Relaxed structures: NbMnN

Films of NbMnN with (110) faces were cut to different thicknesses. Each has the bulk's composition, and bare surfaces. The in-plane lattice was held at the bulk's, and all atoms relaxed.

The (110) surface of NbMnN (I41md), 4.5 Å film, spin-polarized, relaxed in PBE (Quantum ESPRESSO):
9
Lattice="4.9452 -0.0078 0 -1.3445 4.7589 0 0 0 15.9768" pbc="T T F"
Nb 2.382 0.055 6.499
N 0.937 1.326 6.481
Mn -0.413 2.508 6.923
N 3.332 1.215 7.988
Mn 1.857 2.332 7.988
Nb -1.309 4.732 7.988
Mn 1.074 4.47 9.054
Nb 4.192 2.443 9.478
N 2.577 3.49 9.496

The (110) surface of NbMnN (I41md), 6.0 Å film, spin-polarized, relaxed in PBE (Quantum ESPRESSO):
12
Lattice="4.9452 -0.0078 0 -1.3445 4.7589 0 0 0 17.4652" pbc="T T F"
N 0.914 1.314 6.437
Nb 2.351 0.03 6.533
Mn -0.519 2.403 6.815
Nb -1.289 4.685 7.948
N 3.28 1.097 7.987
Mn 1.792 2.353 7.97
Nb -0.617 2.305 9.517
N 2.608 3.476 9.479
Mn 1.12 4.733 9.495
Mn 0.153 0.024 10.65
Nb 1.679 2.409 10.932
N 0.242 3.693 11.029

The (110) surface of NbMnN (I41md), 7.4 Å film, spin-polarized, relaxed in PBE (Quantum ESPRESSO):
15
Lattice="4.9452 -0.0078 0 -1.3445 4.7589 0 0 0 18.9536" pbc="T T F"
N 0.969 1.383 6.415
Nb 2.394 0.09 6.532
Mn -0.457 2.458 6.819
N 3.319 1.148 7.984
Mn 1.838 2.421 7.981
Nb -1.221 4.749 7.957
Mn 2.419 0.037 9.477
Nb -0.629 2.347 9.477
N 2.668 3.588 9.477
Nb 1.843 2.259 10.997
N 0.247 3.629 10.969
Mn 3.567 4.702 10.972
Mn 4.256 2.144 12.135
Nb 2.361 0.047 12.422
N 0.731 1.069 12.539
